Relaxed structures: Ba2RuBiO6

In Ba2RuBiO6, every Ba atom was replaced by Ca, Sr or Pb. Each began in the structure of Ba2RuBiO6, and the atoms and the lattice relaxed within its symmetry.

Ba2RuBiO6 (Fm-3m), spin-polarized, not the ground state, unstable to distortion according to a learned potential, relaxed in PBEsol (VASP):
{"group": "Fm-3m", "cell": {"a": 8.444}, "sites": [["Ba", "8c", 0.25, 0.25, 0.25], ["Bi", "4a", 0, 0, 0], ["O", "24e", 0, 0, 0.2691], ["Ru", "4b", 0, 0, 0.5]]}

Ba2RuBiO6 (Fm-3m), spin-polarized, not the ground state, unstable to distortion according to a learned potential, relaxed in r2SCAN (VASP):
{"group": "Fm-3m", "cell": {"a": 8.493}, "sites": [["Ba", "8c", 0.25, 0.25, 0.25], ["Bi", "4a", 0, 0, 0], ["O", "24e", 0, 0, 0.2689], ["Ru", "4b", 0, 0, 0.5]]}

Ca2RuBiO6 (Fm-3m), spin-polarized, unstable to distortion according to a learned potential, relaxed in PBEsol (VASP):
{"group": "Fm-3m", "cell": {"a": 8.281}, "sites": [["Bi", "4a", 0, 0, 0], ["Ca", "8c", 0.25, 0.25, 0.25], ["O", "24e", 0, 0, 0.2675], ["Ru", "4b", 0, 0, 0.5]]}

Ca2RuBiO6 (Fm-3m), spin-polarized, unstable to distortion according to a learned potential, relaxed in r2SCAN (VASP):
{"group": "Fm-3m", "cell": {"a": 8.313}, "sites": [["Bi", "4a", 0, 0, 0], ["Ca", "8c", 0.25, 0.25, 0.25], ["O", "24e", 0, 0, 0.2675], ["Ru", "4b", 0, 0, 0.5]]}

Sr2RuBiO6 (Fm-3m), spin-polarized, unstable to distortion according to a learned potential, relaxed in HSE06 (VASP):
{"group": "Fm-3m", "cell": {"a": 8.36}, "sites": [["Bi", "4a", 0, 0, 0], ["O", "24e", 0, 0, 0.2688], ["Ru", "4b", 0, 0, 0.5], ["Sr", "8c", 0.25, 0.25, 0.25]]}

Sr2RuBiO6 (Fm-3m), spin-polarized, unstable to distortion according to a learned potential, relaxed in r2SCAN (VASP):
{"group": "Fm-3m", "cell": {"a": 8.384}, "sites": [["Bi", "4a", 0, 0, 0], ["O", "24e", 0, 0, 0.268], ["Ru", "4b", 0, 0, 0.5], ["Sr", "8c", 0.25, 0.25, 0.25]]}

Pb2RuBiO6 (Fm-3m), spin-polarized, unstable to distortion according to a learned potential, relaxed in PBEsol (VASP):
{"group": "Fm-3m", "cell": {"a": 8.357}, "sites": [["Bi", "4a", 0, 0, 0], ["O", "24e", 0, 0, 0.2693], ["Pb", "8c", 0.25, 0.25, 0.25], ["Ru", "4b", 0, 0, 0.5]]}

Pb2RuBiO6 (Fm-3m), spin-polarized, unstable to distortion according to a learned potential, relaxed in r2SCAN (VASP):
{"group": "Fm-3m", "cell": {"a": 8.399}, "sites": [["Bi", "4a", 0, 0, 0], ["O", "24e", 0, 0, 0.269], ["Pb", "8c", 0.25, 0.25, 0.25], ["Ru", "4b", 0, 0, 0.5]]}

Pb2RuBiO6 (Fm-3m), held on the lattice of Ba2RuBiO6, spin-polarized, relaxed in HSE06 (VASP):
{"group": "Fm-3m", "cell": {"a": 8.462}, "sites": [["Bi", "4a", 0, 0, 0], ["O", "24e", 0, 0, 0.2703], ["Pb", "8c", 0.25, 0.25, 0.25], ["Ru", "4b", 0, 0, 0.5]]}

Pb2RuBiO6 (Fm-3m), held on the lattice of Ba2RuBiO6, spin-polarized, relaxed in PBEsol (VASP):
{"group": "Fm-3m", "cell": {"a": 8.444}, "sites": [["Bi", "4a", 0, 0, 0], ["O", "24e", 0, 0, 0.2701], ["Pb", "8c", 0.25, 0.25, 0.25], ["Ru", "4b", 0, 0, 0.5]]}

Pb2RuBiO6 (Fm-3m), held on the lattice of Ba2RuBiO6, spin-polarized, relaxed in r2SCAN (VASP):
{"group": "Fm-3m", "cell": {"a": 8.493}, "sites": [["Bi", "4a", 0, 0, 0], ["O", "24e", 0, 0, 0.2697], ["Pb", "8c", 0.25, 0.25, 0.25], ["Ru", "4b", 0, 0, 0.5]]}
